Relaxed structures from a DFT study of Si (Fd-3m) with Pb on 3.12% of the Si sites (1.5×10²¹ cm⁻³); periodic array of neutral dopants, at the undoped r2SCAN lattice

They can include metastable forms, forms that only their symmetry keeps from distorting, and reference structures, such as a clean host or a free molecule. Many lattices were held, and may come from another functional.

A doped cell (PbSi31), relaxed in r2SCAN on the undoped crystal's lattice:
{"group": "I-43m", "cell": {"a": 10.889}, "sites": [["Pb", "2a", 0, 0, 0], ["Si", "6b", 0, 0, 0.5], ["Si", "8c", 0.1363, 0.1363, 0.8637], ["Si", "24g", 0.0003, 0.253, 0.747], ["Si", "24g", 0.1233, 0.1233, 0.375]]}
